Monoclinic InGa3AsN3 from first principles

This crystal was derived from InGa3As4 (Pm; itself made from GaAs by substitution) by replacing 75% of the As by N in an ordered pattern.

Method
The DFT code relaxed the cell in r2SCAN, with the DFT code's soft PAW datasets, plane waves to 500 eV, Gaussian smearing of 0.1 eV. A copy was also relaxed with PBEsol, the machine-learned potential PET-OMAD-S and the hybrid HSE06.

Computing times, on virtual CPUs of a shared Intel Xeon server
Method | k-points | One run
r2SCAN | 5×9×5 | 4 min on 1 CPU
PBEsol | 5×9×5 | 2.4 min on 1 CPU
HSE06 | 5×9×5 | 3.9 min on 6 CPUs
PET-OMAD-S | n/a | under 1 s on 1 CPU
One run is the wall time to compute the 8-atom cell from scratch, at fixed geometry with those k-points, plus any analysis of its bands, orbitals and charges, which differs between methods.

Structure
Monoclinic, Pm (No. 6), with a = 5.737 Å, b = 3.443 Å, c = 5.994 Å, β = 90.2°
Ga 1b (0.025, 1/2, 0.803), 1a (0.024, 0, 0.367), 1b (0.436, 1/2, 0.165)
N 1b (0.365, 1/2, 0.839), 1a (0.910, 0, 0.669), 1a (0.360, 0, 0.327)
As 1b (0.853, 1/2, 0.162)
In 1a (0.521, 0, 0.668)

In has 4 N at 2.19 to 2.24 Å.

Properties
Property | Method and value
Formation energy (eV/atom) | r2SCAN gives −0.288, PBEsol gives −0.211, PET-OMAD-S gives −0.238, HSE06 gives −0.190
Volume per atom (Å³) | r2SCAN gives 14.80, PBEsol gives 14.74, PET-OMAD-S gives 14.74, HSE06 gives 14.77
Bulk modulus (GPa) | PET-OMAD-S gives 121

It has no band gap in r2SCAN.

Stability
At 0 K, r2SCAN finds no imaginary vibration at the zone centre. Its r2SCAN energy of mixing from InGa3As4 and InGa3N4 in the Pm structure is +167 meV/atom.